Relaxed structures: MgTiO3

In MgTiO3, every Mg atom was replaced by Co, Zn or Sn. Each began in the structure of MgTiO3, and the atoms and the lattice relaxed within its symmetry.

CoTiO3 (R-3), spin-polarized, relaxed in PBE (VASP):
{"group": "R-3", "cell": {"a": 5.066, "c": 13.991}, "sites": [["Co", "6c", 0, 0, 0.3525], ["O", "18f", 0.0147, 0.3151, 0.7534], ["Ti", "6c", 0, 0, 0.1449]]}

SnTiO3 (R-3), relaxed in PBE (VASP):
{"group": "R-3", "cell": {"a": 5.14, "c": 22.388}, "sites": [["O", "18f", 0.0004, 0.3579, 0.5482], ["Sn", "6c", 0, 0, 0.4014], ["Ti", "6c", 0, 0, 0.1715]]}
